Crystal record: Mg2Cd4S2TeSe3 (C2)

Mg2Cd4S2TeSe3 was derived from MgCd2SSe2 (Immm; itself made from CdSe by substitution) by replacing 25% of the Se by Te in an ordered pattern.

We optimised the atoms and lattice with plane-wave r2SCAN in VASP, keeping the symmetry. We then ran the hybrid HSE06 (VASP) on the result. For comparison we relaxed it with PBEsol (VASP).

Computing times, on virtual CPUs of a shared Intel Xeon server
Method | k-points | One run
r2SCAN (VASP) | 6×5×6 | not given
r2SCAN (GPAW) | 6×5×6 | 10 min on 8 CPUs
PBEsol (VASP) | 6×5×6 | not given
HSE06 (VASP) | 3×3×3 | not given
One run is the wall time to compute the 12-atom cell from scratch, at fixed geometry with those k-points, plus any analysis of its bands, orbitals and charges, which differs between methods.

Spin-orbit coupling is left out of the properties listed below, though the crystal holds Te. The formation energy's elemental references include the S8 molecule.

Method | Band gap (eV) | Formation energy (eV/atom) | Volume per atom (Å³) | Harmonic-mean electron mass (m_e)
r2SCAN | 0.48 | −0.858 | 22.33 | 0.257
HSE06 | 0.79 | n/a | n/a | n/a
PBEsol | 0.04 | −0.684 | 21.79 | n/a

In r2SCAN the gap is direct in this ordered cell; the valence edge is mainly Te p, Se p and S p; the conduction edge is mainly Cd s.

At 0 K, PBEsol finds a vibration that is very soft or unstable. Its r2SCAN energy of mixing from MgCd2SSe2 and MgCd2STe2 in the Immm structure is +7 meV/atom.

The crystal is monoclinic (C2). Its primitive cell in POSCAR format:
Mg2Cd4S2TeSe3
1.0
3.9742 5.615 0
3.9713 -5.613 0
-1.9871 -2.8075 -6.0082
Mg S Te Se Cd
2 2 1 3 4
Direct
0.995 0.4956 0.0156
0.5206 0.0044 0.0156
0.7454 0.75 0.9909
0.2546 0.25 0.0093
0.0805 0.75 0.6609
0.5978 0.25 0.6955
0.4068 0.75 0.3136
0.916 0.25 0.332
0.3507 0.4956 0.6784
0.8276 0.0044 0.6784
0.1582 0.0032 0.3049
0.6467 0.4968 0.3049